Crystal record: BaSnO2 (P4mm)

This crystal was derived from PbSnO2 (P4mm; itself made from PbO by substitution) by replacing Pb by Ba.

Method
Structure relaxed by rev-vdW-DF2 in the program VASP. Also run on that structure: the hybrid HSE06@PBE (GPAW), r2SCAN+rVV10 (VASP) and all-electron LDA (FLEUR).

Computing times, on virtual CPUs of a shared server
Method | k-points | One run
rev-vdW-DF2 (VASP) | 8×8×6 | not given
LDA (FLEUR) | 8×8×6 | 3.6 min on 2 CPUs
r2SCAN+rVV10 (VASP) | 8×8×6 | not given
HSE06@PBE (GPAW) | 4×4×3 | not given
One run is the wall time to compute the 4-atom cell from scratch, at fixed geometry with those k-points, plus any analysis of its bands, orbitals and charges, which differs between methods.

The cell's proportions changed by 35% as it relaxed. The HSE06@PBE k-mesh misses a band edge, which was reached by a step of 0.50 eV along the rev-vdW-DF2 bands. In rev-vdW-DF2, the conduction edge lies off the points of symmetry and was only roughly located, which at times puts the electron mass 10% or more off. In rev-vdW-DF2, the valence edge lies off the points of symmetry and was only roughly located, which at times puts the hole mass 10% or more off. A review of the runs doubts the band gap from HSE06@PBE (GPAW), as the k-points may have missed a band edge, or a crossing of bands.

Structure
The crystal is tetragonal (P4mm). Its primitive cell in POSCAR format:
BaSnO2
1.0
4.3176 0 0
0 4.3176 0
0 0 3.9654
O Sn Ba
2 1 1
Direct
0.5 0 0.937
0 0.5 0.937
0 0 0.7842
0.5 0.5 0.3417

Ba has 4 O at 2.69 Å; Sn has 4 O at 2.24 Å.

Properties
Band gap (eV): rev-vdW-DF2 gives 0.81, HSE06@PBE gives 1.50, r2SCAN+rVV10 gives 0.97, LDA gives 0.83
Formation energy (eV/atom): rev-vdW-DF2 gives −2.078
Volume per atom (Å³): rev-vdW-DF2 gives 18.48
Bulk modulus (GPa): rev-vdW-DF2 gives 60
Harmonic-mean electron mass (m_e): rev-vdW-DF2 gives 0.425, r2SCAN+rVV10 gives 0.342, LDA gives 0.308
Harmonic-mean hole mass (m_e): rev-vdW-DF2 gives 0.98, r2SCAN+rVV10 gives 0.97
Shear modulus (GPa): rev-vdW-DF2 gives 27

In rev-vdW-DF2 the gap is indirect; the valence edge is mainly O p and Sn p; the conduction edge is mainly Sn p and O p.

Stability
At 0 K, rev-vdW-DF2 finds no imaginary vibration at the zone centre.